Relaxed structures: Ta24MoW11

A second Mo atom was put on W sites at different distances from the first, in Mo-doped Ta2W. All runs used one cell of 36 atoms, in which the atoms and the lattice relaxed.

Ta24MoW11 (Cm), relaxed in r2SCAN:
{"group": "Cm", "cell": {"a": 13.748, "b": 9.708, "c": 10.347, "beta": 116.06}, "sites": [["Mo", "2a", 0.041, 0.5, 0.8713], ["Ta", "2a", 0.121, 0, 0.1193], ["Ta", "2a", 0.1211, 0.5, 0.6187], ["Ta", "2a", 0.2052, 0.5, 0.3743], ["Ta", "2a", 0.2054, 0, 0.8742], ["Ta", "2a", 0.2943, 0, 0.6249], ["Ta", "2a", 0.2957, 0.5, 0.1265], ["Ta", "2a", 0.3786, 0.5, 0.8806], ["Ta", "2a", 0.3791, 0, 0.3809], ["Ta", "4b", 0.1209, 0.1668, 0.6194], ["Ta", "4b", 0.1209, 0.3336, 0.119], ["Ta", "4b", 0.2045, 0.3339, 0.8744], ["Ta", "4b", 0.2051, 0.1669, 0.3742], ["Ta", "4b", 0.2948, 0.1669, 0.1254], ["Ta", "4b", 0.295, 0.3331, 0.6257], ["Ta", "4b", 0.3791, 0.3332, 0.3808], ["Ta", "4b", 0.3794, 0.1663, 0.8807], ["W", "2a", 0.0407, 0, 0.3702], ["W", "2a", 0.4592, 0, 0.1302], ["W", "2a", 0.4593, 0.5, 0.6295], ["W", "4b", 0.0406, 0.1661, 0.8702], ["W", "4b", 0.0407, 0.3333, 0.3703], ["W", "4b", 0.4594, 0.1666, 0.63], ["W", "4b", 0.4594, 0.3332, 0.1296]]}

Ta24MoW11 (Cm), relaxed in PBEsol:
{"group": "Cm", "cell": {"a": 13.64, "b": 9.661, "c": 10.258, "beta": 115.9}, "sites": [["Mo", "2a", 0.041, 0.5, 0.8718], ["Ta", "2a", 0.1214, 0.5, 0.6195], ["Ta", "2a", 0.1214, 0, 0.12], ["Ta", "2a", 0.2055, 0.5, 0.3742], ["Ta", "2a", 0.2058, 0, 0.8743], ["Ta", "2a", 0.294, 0, 0.625], ["Ta", "2a", 0.2952, 0.5, 0.1264], ["Ta", "2a", 0.3783, 0.5, 0.88], ["Ta", "2a", 0.3787, 0, 0.3802], ["Ta", "4b", 0.1213, 0.3336, 0.1196], ["Ta", "4b", 0.1213, 0.1668, 0.6201], ["Ta", "4b", 0.205, 0.3338, 0.8743], ["Ta", "4b", 0.2055, 0.1669, 0.3742], ["Ta", "4b", 0.2944, 0.1669, 0.1254], ["Ta", "4b", 0.2946, 0.3332, 0.6258], ["Ta", "4b", 0.3787, 0.3332, 0.3801], ["Ta", "4b", 0.379, 0.1663, 0.88], ["W", "2a", 0.0407, 0, 0.3708], ["W", "2a", 0.4591, 0, 0.1295], ["W", "2a", 0.4593, 0.5, 0.629], ["W", "4b", 0.0407, 0.1663, 0.8708], ["W", "4b", 0.0407, 0.3333, 0.3709], ["W", "4b", 0.4593, 0.3332, 0.129], ["W", "4b", 0.4593, 0.1666, 0.6294]]}

Ta12MoW5 (P-1), close pair, relaxed in r2SCAN:
{"group": "P-1", "cell": {"a": 8.407, "b": 8.407, "c": 10.35, "alpha": 69.03, "beta": 69.03, "gamma": 70.52}, "sites": [["Mo", "2i", 0.3757, 0.0423, 0.6212], ["Ta", "2i", 0.0378, 0.7048, 0.6305], ["Ta", "2i", 0.0464, 0.0449, 0.6242], ["Ta", "2i", 0.1207, 0.7878, 0.8768], ["Ta", "2i", 0.1295, 0.1287, 0.869], ["Ta", "2i", 0.2044, 0.5375, 0.1308], ["Ta", "2i", 0.2112, 0.8783, 0.1244], ["Ta", "2i", 0.2888, 0.6218, 0.3759], ["Ta", "2i", 0.2964, 0.9623, 0.3687], ["Ta", "2i", 0.371, 0.37, 0.6306], ["Ta", "2i", 0.3776, 0.7121, 0.6251], ["Ta", "2i", 0.4552, 0.4552, 0.8756], ["Ta", "2i", 0.4622, 0.7961, 0.8688], ["W", "2i", 0.0421, 0.3765, 0.6204], ["W", "2i", 0.1241, 0.4572, 0.8797], ["W", "2i", 0.2094, 0.2093, 0.1205], ["W", "2i", 0.2901, 0.291, 0.3801], ["W", "2i", 0.4574, 0.1243, 0.8801]]}

Ta12MoW5 (P-1), close pair, relaxed in PBEsol:
{"group": "P-1", "cell": {"a": 8.35, "b": 8.35, "c": 10.261, "alpha": 69.17, "beta": 69.17, "gamma": 70.67}, "sites": [["Mo", "2i", 0.4576, 0.1242, 0.8784], ["Ta", "2i", 0.0379, 0.7048, 0.6301], ["Ta", "2i", 0.0444, 0.0444, 0.6244], ["Ta", "2i", 0.1222, 0.7892, 0.8759], ["Ta", "2i", 0.1295, 0.1286, 0.8702], ["Ta", "2i", 0.2051, 0.5382, 0.1299], ["Ta", "2i", 0.2117, 0.8774, 0.1249], ["Ta", "2i", 0.2884, 0.6213, 0.3765], ["Ta", "2i", 0.2957, 0.9618, 0.3696], ["Ta", "2i", 0.3716, 0.3708, 0.6304], ["Ta", "2i", 0.3779, 0.7108, 0.6245], ["Ta", "2i", 0.4555, 0.4542, 0.8758], ["Ta", "2i", 0.4619, 0.796, 0.8695], ["W", "2i", 0.0428, 0.3759, 0.621], ["W", "2i", 0.1236, 0.4577, 0.8791], ["W", "2i", 0.2091, 0.2097, 0.1205], ["W", "2i", 0.2907, 0.2906, 0.3789], ["W", "2i", 0.3757, 0.0425, 0.6206]]}

Ta12MoW5 (Cm), middle pair, relaxed in r2SCAN:
{"group": "Cm", "cell": {"a": 13.73, "b": 9.705, "c": 10.35, "beta": 116.0}, "sites": [["Mo", "4b", 0.2076, 0.3329, 0.8712], ["Ta", "2a", 0.0458, 0, 0.3809], ["Ta", "2a", 0.0465, 0.5, 0.8807], ["Ta", "2a", 0.2875, 0, 0.6195], ["Ta", "2a", 0.2876, 0.5, 0.1189], ["Ta", "2a", 0.3706, 0.5, 0.8744], ["Ta", "2a", 0.3718, 0, 0.3739], ["Ta", "2a", 0.4613, 0, 0.1252], ["Ta", "2a", 0.4618, 0.5, 0.6259], ["Ta", "4b", 0.0457, 0.167, 0.8806], ["Ta", "4b", 0.0458, 0.3335, 0.381], ["Ta", "4b", 0.2876, 0.1669, 0.119], ["Ta", "4b", 0.2877, 0.3335, 0.6188], ["Ta", "4b", 0.3715, 0.1672, 0.8742], ["Ta", "4b", 0.3718, 0.3335, 0.374], ["Ta", "4b", 0.4611, 0.1665, 0.625], ["Ta", "4b", 0.4623, 0.3335, 0.1263], ["W", "2a", 0.126, 0.5, 0.6303], ["W", "2a", 0.1261, 0, 0.1294], ["W", "2a", 0.2072, 0, 0.8701], ["W", "2a", 0.2074, 0.5, 0.3704], ["W", "4b", 0.1259, 0.3335, 0.13], ["W", "4b", 0.126, 0.1667, 0.6298], ["W", "4b", 0.2074, 0.1666, 0.3702]]}

Ta12MoW5 (Cm), middle pair, relaxed in PBEsol:
{"group": "Cm", "cell": {"a": 13.623, "b": 9.658, "c": 10.261, "beta": 115.84}, "sites": [["Mo", "4b", 0.2076, 0.3331, 0.8717], ["Ta", "2a", 0.0454, 0, 0.3802], ["Ta", "2a", 0.0461, 0.5, 0.8799], ["Ta", "2a", 0.2879, 0.5, 0.1194], ["Ta", "2a", 0.288, 0, 0.6202], ["Ta", "2a", 0.3711, 0.5, 0.8743], ["Ta", "2a", 0.3722, 0, 0.374], ["Ta", "2a", 0.4609, 0, 0.1252], ["Ta", "2a", 0.4613, 0.5, 0.6259], ["Ta", "4b", 0.0454, 0.167, 0.88], ["Ta", "4b", 0.0454, 0.3334, 0.3802], ["Ta", "4b", 0.288, 0.167, 0.1197], ["Ta", "4b", 0.288, 0.3334, 0.6196], ["Ta", "4b", 0.3719, 0.1671, 0.8742], ["Ta", "4b", 0.3722, 0.3335, 0.3741], ["Ta", "4b", 0.4608, 0.1665, 0.6252], ["Ta", "4b", 0.4617, 0.3335, 0.1261], ["W", "2a", 0.126, 0, 0.1288], ["W", "2a", 0.1261, 0.5, 0.6297], ["W", "2a", 0.2073, 0, 0.8707], ["W", "2a", 0.2074, 0.5, 0.371], ["W", "4b", 0.1259, 0.3335, 0.1293], ["W", "4b", 0.126, 0.1668, 0.6293], ["W", "4b", 0.2074, 0.1666, 0.3709]]}

Ta12MoW5 (P-1), far pair, relaxed in r2SCAN:
{"group": "P-1", "cell": {"a": 8.407, "b": 8.407, "c": 10.35, "alpha": 69.03, "beta": 69.03, "gamma": 70.52}, "sites": [["Mo", "2i", 0.1256, 0.2925, 0.8715], ["Ta", "2i", 0.0385, 0.8715, 0.6259], ["Ta", "2i", 0.0455, 0.2125, 0.6186], ["Ta", "2i", 0.1206, 0.6204, 0.8809], ["Ta", "2i", 0.1291, 0.9636, 0.8735], ["Ta", "2i", 0.2039, 0.7054, 0.1254], ["Ta", "2i", 0.2118, 0.0457, 0.1191], ["Ta", "2i", 0.2874, 0.4543, 0.3808], ["Ta", "2i", 0.295, 0.795, 0.374], ["Ta", "2i", 0.3722, 0.5393, 0.6251], ["Ta", "2i", 0.3792, 0.8791, 0.6193], ["Ta", "2i", 0.4536, 0.2876, 0.8807], ["Ta", "2i", 0.4609, 0.628, 0.8744], ["W", "2i", 0.0408, 0.5405, 0.6299], ["W", "2i", 0.2079, 0.3736, 0.1303], ["W", "2i", 0.2926, 0.1258, 0.3705], ["W", "2i", 0.3739, 0.2074, 0.6301], ["W", "2i", 0.4601, 0.9588, 0.8703]]}

Ta12MoW5 (P-1), far pair, relaxed in PBEsol:
{"group": "P-1", "cell": {"a": 8.35, "b": 8.35, "c": 10.261, "alpha": 69.17, "beta": 69.17, "gamma": 70.67}, "sites": [["Mo", "2i", 0.1256, 0.2925, 0.872], ["Ta", "2i", 0.0389, 0.872, 0.6259], ["Ta", "2i", 0.0452, 0.2121, 0.6194], ["Ta", "2i", 0.121, 0.6208, 0.8803], ["Ta", "2i", 0.1286, 0.9629, 0.8736], ["Ta", "2i", 0.2044, 0.7058, 0.1254], ["Ta", "2i", 0.2115, 0.0454, 0.1197], ["Ta", "2i", 0.2878, 0.4547, 0.38], ["Ta", "2i", 0.2945, 0.7947, 0.374], ["Ta", "2i", 0.3724, 0.5395, 0.6253], ["Ta", "2i", 0.3787, 0.8787, 0.62], ["Ta", "2i", 0.454, 0.2881, 0.8799], ["Ta", "2i", 0.4606, 0.6276, 0.8745], ["W", "2i", 0.0408, 0.5405, 0.6293], ["W", "2i", 0.2078, 0.3738, 0.1295], ["W", "2i", 0.2926, 0.1259, 0.371], ["W", "2i", 0.3739, 0.2074, 0.6294], ["W", "2i", 0.4599, 0.9589, 0.871]]}
